Relaxed structures: NaMo3Se3

Biaxial strain was applied to NaMo3Se3 in the (11-20) plane. Positive strain is tensile. Indices refer to the conventional cell of the ordered crystal (P63/m). The atoms and the rest of the lattice relaxed, so that the only stress is the imposed one.

NaMo3Se3 (P63/m), -0.5% biaxial strain in the (11-20) plane, relaxed in PBE (VASP):
{"group": "P2_1/m", "cell": {"a": 8.806, "b": 4.487, "c": 8.807, "beta": 119.5}, "sites": [["Mo", "2e", 0.0451, 0.75, 0.8523], ["Mo", "2e", 0.1465, 0.75, 0.1911], ["Mo", "2e", 0.1916, 0.25, 0.0434], ["Na", "2e", 0.3361, 0.75, 0.667], ["Se", "2e", 0.0888, 0.25, 0.7066], ["Se", "2e", 0.2915, 0.25, 0.379], ["Se", "2e", 0.3799, 0.75, 0.0856]]}

NaMo3Se3 (P63/m), -1% biaxial strain in the (11-20) plane, relaxed in PBE (VASP):
{"group": "P2_1/m", "cell": {"a": 8.785, "b": 4.465, "c": 8.785, "beta": 119.0}, "sites": [["Mo", "2e", 0.0459, 0.75, 0.852], ["Mo", "2e", 0.1455, 0.75, 0.1905], ["Mo", "2e", 0.1915, 0.25, 0.0425], ["Na", "2e", 0.3392, 0.75, 0.6675], ["Se", "2e", 0.0904, 0.25, 0.7059], ["Se", "2e", 0.2903, 0.25, 0.3782], ["Se", "2e", 0.38, 0.75, 0.0841]]}

NaMo3Se3 (P63/m), -1.5% biaxial strain in the (11-20) plane, relaxed in PBE (VASP):
{"group": "P2_1/m", "cell": {"a": 8.762, "b": 4.442, "c": 8.768, "beta": 118.47}, "sites": [["Mo", "2e", 0.0416, 0.25, 0.1913], ["Mo", "2e", 0.1482, 0.25, 0.9532], ["Mo", "2e", 0.1899, 0.75, 0.1443], ["Na", "2e", 0.3316, 0.25, 0.6573], ["Se", "2e", 0.0827, 0.75, 0.3799], ["Se", "2e", 0.2947, 0.75, 0.9077], ["Se", "2e", 0.3774, 0.25, 0.2887]]}

NaMo3Se3 (P63/m), -1.5% biaxial strain in the (11-20) plane, other dimensions held, relaxed in PBE (VASP):
{"group": "P2_1/m", "cell": {"a": 8.73, "b": 4.442, "c": 8.73, "beta": 119.25}, "sites": [["Mo", "2e", 0.0454, 0.75, 0.8507], ["Mo", "2e", 0.1474, 0.75, 0.1922], ["Mo", "2e", 0.1929, 0.25, 0.0428], ["Na", "2e", 0.3377, 0.75, 0.6671], ["Se", "2e", 0.0893, 0.25, 0.703], ["Se", "2e", 0.2941, 0.25, 0.3815], ["Se", "2e", 0.3829, 0.75, 0.0846]]}
